Relaxed structures: ZnO

A uniaxial stress strained ZnO along [1-100]. Positive strain is tensile. The atoms and the rest of the lattice relaxed, so that the only stress is the imposed one.

ZnO (P63mc), relaxed in r2SCAN+D3(BJ) (our DFT code):
{"group": "P6_3mc", "cell": {"a": 3.225, "c": 5.194}, "sites": [["O", "2b", "1/3", "2/3", 0.3793], ["Zn", "2b", "1/3", "2/3", 0.9997]]}

ZnO (P63mc), relaxed in HISS (our DFT code):
{"group": "P6_3mc", "cell": {"a": 3.227, "c": 5.19}, "sites": [["O", "2b", "1/3", "2/3", 0.3796], ["Zn", "2b", "1/3", "2/3", 0.9994]]}

ZnO (P63mc), relaxed in optB88-vdW (SIESTA):
{"group": "P6_3mc", "cell": {"a": 3.251, "c": 5.281}, "sites": [["O", "2b", "1/3", "2/3", 0.3778], ["Zn", "2b", "1/3", "2/3", 0.0012]]}

ZnO (P63mc), -1% uniaxial strain along [1-100], relaxed in r2SCAN (our DFT code):
{"group": "Cmc2_1", "cell": {"a": 3.251, "b": 5.547, "c": 5.225}, "sites": [["O", "4a", 0, 0.3317, 0.6214], ["Zn", "4a", 0, 0.3324, 0.9996]]}

ZnO (P63mc), -1% uniaxial strain along [1-100], relaxed in PBEsol (our DFT code):
{"group": "Cmc2_1", "cell": {"a": 3.245, "b": 5.538, "c": 5.228}, "sites": [["O", "4a", 0, 0.3316, 0.6217], ["Zn", "4a", 0, 0.3325, 0.9993]]}

ZnO (P63mc), -1% uniaxial strain along [1-100], relaxed in r2SCAN+D3(BJ) (our DFT code):
{"group": "Cmc2_1", "cell": {"a": 3.24, "b": 5.53, "c": 5.207}, "sites": [["O", "4a", 0, 0.3316, 0.6213], ["Zn", "4a", 0, 0.3324, 0.9997]]}

ZnO (P63mc), -1% uniaxial strain along [1-100], relaxed in HISS (our DFT code):
{"group": "Cmc2_1", "cell": {"a": 3.242, "b": 5.534, "c": 5.203}, "sites": [["O", "4a", 0, 0.3318, 0.621], ["Zn", "4a", 0, 0.3325, 0]]}

ZnO (P63mc), -1% uniaxial strain along [1-100], relaxed in optB88-vdW (SIESTA):
{"group": "Cmc2_1", "cell": {"a": 3.276, "b": 5.575, "c": 5.285}, "sites": [["O", "4a", 0, 0.3309, 0.6224], ["Zn", "4a", 0, 0.3326, 0.9986]]}

ZnO (P63mc), -0.5% uniaxial strain along [1-100], relaxed in r2SCAN (our DFT code):
{"group": "Cmc2_1", "cell": {"a": 3.243, "b": 5.575, "c": 5.218}, "sites": [["O", "4a", 0, 0.3325, 0.621], ["Zn", "4a", 0, 0.3329, 0]]}

ZnO (P63mc), -0.5% uniaxial strain along [1-100], relaxed in PBEsol (our DFT code):
{"group": "Cmc2_1", "cell": {"a": 3.238, "b": 5.566, "c": 5.221}, "sites": [["O", "4a", 0, 0.3325, 0.6214], ["Zn", "4a", 0, 0.3329, 0.9996]]}

ZnO (P63mc), -0.5% uniaxial strain along [1-100], relaxed in r2SCAN+D3(BJ) (our DFT code):
{"group": "Cmc2_1", "cell": {"a": 3.233, "b": 5.558, "c": 5.201}, "sites": [["O", "4a", 0, 0.3325, 0.621], ["Zn", "4a", 0, 0.3329, 0]]}

ZnO (P63mc), -0.5% uniaxial strain along [1-100], relaxed in HISS (our DFT code):
{"group": "Cmc2_1", "cell": {"a": 3.235, "b": 5.562, "c": 5.197}, "sites": [["O", "4a", 0, 0.3326, 0.6207], ["Zn", "4a", 0, 0.3329, 0.0003]]}

ZnO (P63mc), -0.5% uniaxial strain along [1-100], relaxed in optB88-vdW (SIESTA):
{"group": "Cmc2_1", "cell": {"a": 3.263, "b": 5.603, "c": 5.283}, "sites": [["O", "4a", 0, 0.3321, 0.6223], ["Zn", "4a", 0, 0.3329, 0.9987]]}

ZnO (P63mc), +0.5% uniaxial strain along [1-100], relaxed in r2SCAN (our DFT code):
{"group": "Cmc2_1", "cell": {"a": 3.228, "b": 5.632, "c": 5.204}, "sites": [["O", "4a", 0, 0.3341, 0.1203], ["Zn", "4a", 0, 0.3338, 0.5007]]}

ZnO (P63mc), +0.5% uniaxial strain along [1-100], relaxed in PBEsol (our DFT code):
{"group": "Cmc2_1", "cell": {"a": 3.222, "b": 5.622, "c": 5.207}, "sites": [["O", "4a", 0, 0.3341, 0.1207], ["Zn", "4a", 0, 0.3337, 0.5003]]}

ZnO (P63mc), +0.5% uniaxial strain along [1-100], relaxed in r2SCAN+D3(BJ) (our DFT code):
{"group": "Cmc2_1", "cell": {"a": 3.217, "b": 5.614, "c": 5.186}, "sites": [["O", "4a", 0, 0.3341, 0.1203], ["Zn", "4a", 0, 0.3338, 0.5007]]}

ZnO (P63mc), +0.5% uniaxial strain along [1-100], relaxed in HISS (our DFT code):
{"group": "Cmc2_1", "cell": {"a": 3.22, "b": 5.618, "c": 5.183}, "sites": [["O", "4a", 0, 0.3341, 0.12], ["Zn", "4a", 0, 0.3338, 0.501]]}

ZnO (P63mc), +0.5% uniaxial strain along [1-100], relaxed in optB88-vdW (SIESTA):
{"group": "Cmc2_1", "cell": {"a": 3.243, "b": 5.659, "c": 5.275}, "sites": [["O", "4a", 0, 0.3342, 0.1219], ["Zn", "4a", 0, 0.3338, 0.4991]]}

ZnO (P63mc), +1% uniaxial strain along [1-100], relaxed in r2SCAN (our DFT code):
{"group": "Cmc2_1", "cell": {"a": 3.22, "b": 5.66, "c": 5.197}, "sites": [["O", "4a", 0, 0.3349, 0.12], ["Zn", "4a", 0, 0.3342, 0.501]]}

ZnO (P63mc), +1% uniaxial strain along [1-100], relaxed in PBEsol (our DFT code):
{"group": "Cmc2_1", "cell": {"a": 3.215, "b": 5.65, "c": 5.2}, "sites": [["O", "4a", 0, 0.3349, 0.1203], ["Zn", "4a", 0, 0.3342, 0.5007]]}

ZnO (P63mc), +1% uniaxial strain along [1-100], relaxed in r2SCAN+D3(BJ) (our DFT code):
{"group": "Cmc2_1", "cell": {"a": 3.21, "b": 5.641, "c": 5.179}, "sites": [["O", "4a", 0, 0.3349, 0.1199], ["Zn", "4a", 0, 0.3342, 0.5011]]}

ZnO (P63mc), +1% uniaxial strain along [1-100], relaxed in HISS (our DFT code):
{"group": "Cmc2_1", "cell": {"a": 3.214, "b": 5.646, "c": 5.176}, "sites": [["O", "4a", 0, 0.3348, 0.1197], ["Zn", "4a", 0, 0.3342, 0.5013]]}

ZnO (P63mc), +1% uniaxial strain along [1-100], relaxed in optB88-vdW (SIESTA):
{"group": "Cmc2_1", "cell": {"a": 3.238, "b": 5.687, "c": 5.266}, "sites": [["O", "4a", 0, 0.3348, 0.1214], ["Zn", "4a", 0, 0.3344, 0.4996]]}

ZnO (P63mc), +1% uniaxial strain along [1-100], other dimensions held, relaxed in r2SCAN (our DFT code):
{"group": "Cmc2_1", "cell": {"a": 3.235, "b": 5.66, "c": 5.212}, "sites": [["O", "4a", 0, 0.3344, 0.12], ["Zn", "4a", 0, 0.3339, 0.501]]}

ZnO (P63mc), +1% uniaxial strain along [1-100], other dimensions held, relaxed in PBEsol (our DFT code):
{"group": "Cmc2_1", "cell": {"a": 3.23, "b": 5.65, "c": 5.214}, "sites": [["O", "4a", 0, 0.3344, 0.1204], ["Zn", "4a", 0, 0.3339, 0.5006]]}

ZnO (P63mc), +1% uniaxial strain along [1-100], other dimensions held, relaxed in r2SCAN+D3(BJ) (our DFT code):
{"group": "Cmc2_1", "cell": {"a": 3.225, "b": 5.641, "c": 5.194}, "sites": [["O", "4a", 0, 0.3344, 0.12], ["Zn", "4a", 0, 0.3339, 0.501]]}

ZnO (P63mc), +1% uniaxial strain along [1-100], other dimensions held, relaxed in HISS (our DFT code):
{"group": "Cmc2_1", "cell": {"a": 3.227, "b": 5.646, "c": 5.19}, "sites": [["O", "4a", 0, 0.3343, 0.1197], ["Zn", "4a", 0, 0.3339, 0.5013]]}

ZnO (P63mc), +1% uniaxial strain along [1-100], other dimensions held, relaxed in optB88-vdW (SIESTA):
{"group": "Cmc2_1", "cell": {"a": 3.251, "b": 5.687, "c": 5.281}, "sites": [["O", "4a", 0, 0.3343, 0.1215], ["Zn", "4a", 0, 0.334, 0.4995]]}
